Tetragonal NaLiSe from first principles

NaLiSe was modelled from NaLiTe (P42/mmc) by replacing Te by Se.

How was it computed?
We optimised the atoms and lattice with plane-wave HSE06 in VASP, keeping the symmetry. For comparison we relaxed it with r2SCAN (VASP), the machine-learned potential PET-MAD-S 1.6 and TPSS (VASP).

Computing times, on virtual CPUs of a shared Intel Xeon server
Method | k-points | One run
HSE06 (VASP) | 5×5×4 | 6.2 min on 4 CPUs
r2SCAN (VASP) | 5×5×4 | 78 s on 1 CPU
TPSS (VASP) | 5×5×4 | 48 s on 1 CPU
SCAN+rVV10 (VASP) | 5×5×4 | 81 s on 1 CPU
RS-DDH (VASP) | 3×3×2 | 53 s on 1 CPU
HSE06+BSE (VASP) | 6×6×4 | 8.2 min on 16 CPUs
PET-MAD-S 1.6 | n/a | under 1 s on 1 CPU
One run is the wall time to compute the 6-atom cell from scratch, at fixed geometry with those k-points, plus any analysis of its bands, orbitals and charges, which differs between methods. One run of RS-DDH (VASP) leaves out the run for its permittivity. The time of a method with +BSE in its name includes its semilocal bands and screening, but not the run whose gap it borrows.

Where are the atoms?
The crystal is tetragonal, P42/mmc (No. 131), with a = 4.572 Å, c = 6.456 Å. Its sites are Li 2f (1/2, 1/2, 1/4); Na 2e (0, 0, 1/4); Se 2c (0, 1/2, 0).

What does the calculation predict?
Property | Method and value
Band gap (eV) | HSE06 gives 3.48, r2SCAN gives 3.20, TPSS gives 2.66
Formation energy (eV/atom) | HSE06 gives −1.217, r2SCAN gives −1.299, PET-MAD-S 1.6 gives −1.292, TPSS gives −1.162
Volume per atom (Å³) | HSE06 gives 22.49, r2SCAN gives 22.34, PET-MAD-S 1.6 gives 22.25, TPSS gives 22.81
Bulk modulus (GPa) | PET-MAD-S 1.6 gives 29
Harmonic-mean electron mass (m_e) | r2SCAN gives 0.286, TPSS gives 0.264
Harmonic-mean hole mass (m_e) | r2SCAN gives 0.79, TPSS gives 0.73
Shear modulus (GPa) | PET-MAD-S 1.6 gives 14
Debye temperature from elasticity (K) | PET-MAD-S 1.6 gives 269
Highest TO phonon at Γ (cm⁻¹) | PET-MAD-S 1.6 gives 332

In HSE06 the gap is direct; the valence edge is mainly Se p; the conduction edge is mainly Se s and Na s. Excitons were added by the Bethe-Salpeter equation (HSE06+BSE, in VASP), on r2SCAN bands moved rigidly to the gap of HSE06. The equation's k-mesh and limited bands can put its refractive index 5% off, or 10% near the absorption edge. HSE06's gap is often 1 to 3 eV too narrow in a wide-gap crystal, and about 1 eV in a thin film, which puts the excitons too low by as much, and an index up to 15% too high. In HSE06+BSE, the mean refractive index at 589 nm is 2.42.

What is known of its stability?
At 0 K, PBEsol in the program GPAW finds no imaginary vibration at the zone centre.